Tetragonal PtPdAgSi from first principles

This crystal was built from PtPdAgAl (P4mm) by replacing Al by Si.

Structure relaxed by r2SCAN in our DFT code. Relaxed separately: PBEsol (our DFT code).

Computing times, on virtual CPUs of a shared AMD EPYC server
Method | k-points | One run
r2SCAN (our DFT code) | 12×12×5 | 42 s on 1 CPU
PBEsol (our DFT code) | 12×12×5 | 33 s on 1 CPU
MS-PBEl (VASP) | 12×12×5 | not given
r2SCAN+SOC (VASP) | 12×12×5 | not given
HSE06 (our DFT code) | 10×10×4 | 64 s on 2 CPUs
M06-SX (VASP) | 10×10×4 | not given
One run is the wall time to compute the 4-atom cell from scratch, at fixed geometry with those k-points, plus any analysis of its bands, orbitals and charges, which differs between methods. M06-SX (VASP) takes its exact exchange from every second k-point along each axis.

The plasma energy is the unscreened one, from the bands' slopes on the Fermi surface, which was sampled on a fine grid of its own, and not on the k-mesh. It is not the plasmon's energy, which is shifted by transitions between bands. Among metals that have been measured, Drude fits to optical data mostly come within 10% of such values for simple and noble metals. They are up to about 40% lower for transition metals and their compounds, and lower still for strongly correlated ones. The mean over directions is a root mean square. Spin-orbit coupling can matter with Pt: in tests on metals with 5d elements, it lowered the plasma energy by 5% typically and 17% at most. The resistivity is only the part that phonons cause in a perfect, ordered crystal, by the Boltzmann equation with harmonic phonons and no thermal expansion. In tests, half of 74 compounds measured 1.1 to 2 times r2SCAN's value, or 1.2 to 2.1 times PBEsol's, in part from their defects. A quarter measured more, carbides often several times as much, and a few about a third less than was computed. Spin-orbit coupling is left out, and can matter with Pt: in tests with Ta, W, Re, Ir and Pt, leaving it out put the resistivity 4 to 36% low. The mean over directions is the inverse of the mean conductivity, and is near a polycrystal's value. The k-mesh alone can make changes of about 3% in the density of states, so its trend here is hardly resolved.

{"space_group": "P4mm (No. 99)", "abc_angstrom": [2.902, 2.902, 7.117], "angles": [90, 90, 90], "sites": [["Si", "1b", 0.5, 0.5, 0.2161], ["Pd", "1a", 0, 0, 0.0131], ["Ag", "1b", 0.5, 0.5, 0.7189], ["Pt", "1a", 0, 0, 0.4169]]}

Property | r2SCAN | PBEsol
Formation energy (eV/atom) | −0.395 | −0.433
Volume per atom (Å³) | 14.98 | 14.67
Resistivity from phonons at 300 K (mean over directions), in μΩ cm | 8.30 | 8.55
Drude plasma energy (mean over directions), in eV | 6.10 | 5.86

It has no band gap in r2SCAN. It has none in HSE06 or M06-SX either.

At 0 K, r2SCAN finds no imaginary vibration in a supercell of 200 atoms.